Relaxed structures: TiPb2S6

In TiPb2S6, one Pb atom in 8 was replaced by Al, Ga or In. All runs used one cell of 36 atoms, in which the atoms and the lattice relaxed.

TiPb2S6 (P-3m1), relaxed in PBE+D3(BJ) (VASP):
{"group": "P-3m1", "cell": {"a": 3.683, "c": 16.917}, "sites": [["Pb", "2c", 0, 0, 0.1706], ["S", "2d", "1/3", "2/3", 0.2647], ["S", "2d", "1/3", "2/3", 0.576], ["S", "2d", "1/3", "2/3", 0.9238], ["Ti", "1b", 0, 0, 0.5]]}

Al substituting for Pb in TiPb2S6 (P-3m1), 1 in 8, spin-polarized, relaxed in PBE+D3(BJ) (VASP):
{"group": "P3m1", "cell": {"a": 7.327, "c": 16.448}, "sites": [["Al", "1a", 0, 0, 0.8311], ["Pb", "1a", 0, 0, 0.1667], ["Pb", "3d", 0.0006, 0.5003, 0.1654], ["Pb", "3d", 0.5001, 0.0002, 0.8312], ["S", "1b", "1/3", "2/3", 0.0683], ["S", "1b", "1/3", "2/3", 0.4242], ["S", "1b", "1/3", "2/3", 0.7347], ["S", "1c", "2/3", "1/3", 0.2634], ["S", "1c", "2/3", "1/3", 0.5812], ["S", "1c", "2/3", "1/3", 0.9293], ["S", "3d", 0.1534, 0.3069, 0.921], ["S", "3d", 0.1656, 0.3311, 0.5813], ["S", "3d", 0.167, 0.3339, 0.2635], ["S", "3d", 0.3063, 0.1531, 0.7417], ["S", "3d", 0.3322, 0.1661, 0.0682], ["S", "3d", 0.3351, 0.1675, 0.4243], ["Ti", "1a", 0, 0, 0.4948], ["Ti", "3d", 0.0052, 0.5026, 0.5056]]}

Ga substituting for Pb in TiPb2S6 (P-3m1), 1 in 8, spin-polarized, relaxed in PBE+D3(BJ) (VASP):
{"group": "P3m1", "cell": {"a": 7.341, "c": 16.425}, "sites": [["Ga", "1a", 0, 0, 0.8317], ["Pb", "1a", 0, 0, 0.1674], ["Pb", "3d", 0.0005, 0.5003, 0.1644], ["Pb", "3d", 0.5, 0, 0.8319], ["S", "1b", "1/3", "2/3", 0.067], ["S", "1b", "1/3", "2/3", 0.4256], ["S", "1b", "1/3", "2/3", 0.7347], ["S", "1c", "2/3", "1/3", 0.262], ["S", "1c", "2/3", "1/3", 0.5824], ["S", "1c", "2/3", "1/3", 0.9302], ["S", "3d", 0.1565, 0.3129, 0.9232], ["S", "3d", 0.1664, 0.3328, 0.5806], ["S", "3d", 0.1676, 0.3353, 0.2632], ["S", "3d", 0.3123, 0.1562, 0.7414], ["S", "3d", 0.3307, 0.1653, 0.0677], ["S", "3d", 0.3342, 0.1671, 0.4237], ["Ti", "1a", 0, 0, 0.5086], ["Ti", "3d", 0.5034, 0.0068, 0.5006]]}

In substituting for Pb in TiPb2S6 (P-3m1), 1 in 8, spin-polarized, relaxed in PBE+D3(BJ) (VASP):
{"group": "P3m1", "cell": {"a": 7.386, "c": 16.429}, "sites": [["In", "1a", 0, 0, 0.8314], ["Pb", "1a", 0, 0, 0.1676], ["Pb", "3d", 0.0001, 0.5, 0.8322], ["Pb", "3d", 0.0005, 0.5003, 0.1654], ["S", "1b", "1/3", "2/3", 0.069], ["S", "1b", "1/3", "2/3", 0.4251], ["S", "1b", "1/3", "2/3", 0.735], ["S", "1c", "2/3", "1/3", 0.2622], ["S", "1c", "2/3", "1/3", 0.58], ["S", "1c", "2/3", "1/3", 0.9303], ["S", "3d", 0.164, 0.328, 0.9268], ["S", "3d", 0.1669, 0.3338, 0.5791], ["S", "3d", 0.1672, 0.3344, 0.2635], ["S", "3d", 0.3292, 0.1646, 0.7383], ["S", "3d", 0.3312, 0.1656, 0.0688], ["S", "3d", 0.3334, 0.1667, 0.4235], ["Ti", "1a", 0, 0, 0.5102], ["Ti", "3d", 0.5041, 0.0081, 0.4988]]}
